Relaxed structures: GaAl2P2Sb

In GaAl2P2Sb, one Ga atom in 5 was replaced by In or Hg. All runs used one cell of 30 atoms, in which the atoms and the lattice relaxed.

GaAl2P2Sb (I-4m2), relaxed in r2SCAN+D3(BJ):
{"group": "I-4m2", "cell": {"a": 4.006, "c": 17.082}, "sites": [["Al", "4e", 0, 0, 0.3463], ["Ga", "2a", 0, 0, 0], ["P", "4f", 0, 0.5, 0.0771], ["Sb", "2d", 0, 0.5, 0.75]]}

In substituting for Ga in GaAl2P2Sb (I-4m2), 1 in 5, relaxed in r2SCAN:
{"group": "I-4", "cell": {"a": 9.049, "c": 17.221}, "sites": [["Al", "4e", 0, 0, 0.3461], ["Al", "8g", 0.1015, 0.3022, 0.1545], ["Al", "8g", 0.1033, 0.3025, 0.8451], ["Ga", "8g", 0.0949, 0.2993, 0.5], ["In", "2a", 0, 0, 0], ["P", "4f", 0, 0.5, 0.5777], ["P", "8g", 0.1025, 0.802, 0.4229], ["P", "8g", 0.1059, 0.787, 0.0813], ["Sb", "2c", 0, 0.5, 0.25], ["Sb", "8g", 0.0976, 0.8015, 0.7515]]}

In substituting for Ga in GaAl2P2Sb (I-4m2), 1 in 5, relaxed in PBEsol:
{"group": "I-4", "cell": {"a": 9.023, "c": 17.18}, "sites": [["Al", "4e", 0, 0, 0.3464], ["Al", "8g", 0.1018, 0.3022, 0.1543], ["Al", "8g", 0.1033, 0.3026, 0.8452], ["Ga", "8g", 0.0948, 0.2994, 0.5001], ["In", "2a", 0, 0, 0], ["P", "4f", 0, 0.5, 0.5775], ["P", "8g", 0.1026, 0.802, 0.4232], ["P", "8g", 0.1058, 0.7871, 0.0811], ["Sb", "2c", 0, 0.5, 0.25], ["Sb", "8g", 0.0974, 0.8016, 0.7515]]}

In substituting for Ga in GaAl2P2Sb (I-4m2), 1 in 5, relaxed in r2SCAN+D3(BJ):
{"group": "I-4", "cell": {"a": 9.008, "c": 17.144}, "sites": [["Al", "4e", 0, 0, 0.3462], ["Al", "8g", 0.1016, 0.3022, 0.1544], ["Al", "8g", 0.1033, 0.3025, 0.8452], ["Ga", "8g", 0.0948, 0.2993, 0.5001], ["In", "2a", 0, 0, 0], ["P", "4f", 0, 0.5, 0.5776], ["P", "8g", 0.1026, 0.802, 0.4229], ["P", "8g", 0.1059, 0.7869, 0.0812], ["Sb", "2c", 0, 0.5, 0.25], ["Sb", "8g", 0.0975, 0.8015, 0.7515]]}

Hg substituting for Ga in GaAl2P2Sb (I-4m2), 1 in 5, relaxed in r2SCAN:
{"group": "I-4", "cell": {"a": 8.966, "c": 17.469}, "sites": [["Al", "4e", 0, 0, 0.3476], ["Al", "8g", 0.0993, 0.3019, 0.1522], ["Al", "8g", 0.1057, 0.3014, 0.8475], ["Ga", "8g", 0.0952, 0.3002, 0.4992], ["Hg", "2a", 0, 0, 0], ["P", "4f", 0, 0.5, 0.5774], ["P", "8g", 0.1039, 0.8024, 0.4233], ["P", "8g", 0.1065, 0.7857, 0.0806], ["Sb", "2c", 0, 0.5, 0.25], ["Sb", "8g", 0.0967, 0.8014, 0.7522]]}

Hg substituting for Ga in GaAl2P2Sb (I-4m2), 1 in 5, relaxed in PBEsol:
{"group": "I-4", "cell": {"a": 8.931, "c": 17.45}, "sites": [["Al", "4e", 0, 0, 0.3478], ["Al", "8g", 0.0994, 0.302, 0.152], ["Al", "8g", 0.106, 0.3013, 0.8477], ["Ga", "8g", 0.0951, 0.3004, 0.4992], ["Hg", "2a", 0, 0, 0], ["P", "4f", 0, 0.5, 0.5773], ["P", "8g", 0.104, 0.8024, 0.4236], ["P", "8g", 0.1059, 0.7867, 0.0799], ["Sb", "2c", 0, 0.5, 0.25], ["Sb", "8g", 0.0966, 0.8015, 0.7522]]}

Hg substituting for Ga in GaAl2P2Sb (I-4m2), 1 in 5, relaxed in r2SCAN+D3(BJ):
{"group": "I-4", "cell": {"a": 8.922, "c": 17.397}, "sites": [["Al", "4e", 0, 0, 0.3477], ["Al", "8g", 0.0994, 0.3019, 0.1521], ["Al", "8g", 0.1057, 0.3014, 0.8476], ["Ga", "8g", 0.0951, 0.3003, 0.4992], ["Hg", "2a", 0, 0, 0], ["P", "4f", 0, 0.5, 0.5774], ["P", "8g", 0.104, 0.8025, 0.4234], ["P", "8g", 0.1064, 0.7857, 0.0806], ["Sb", "2c", 0, 0.5, 0.25], ["Sb", "8g", 0.0966, 0.8014, 0.7522]]}
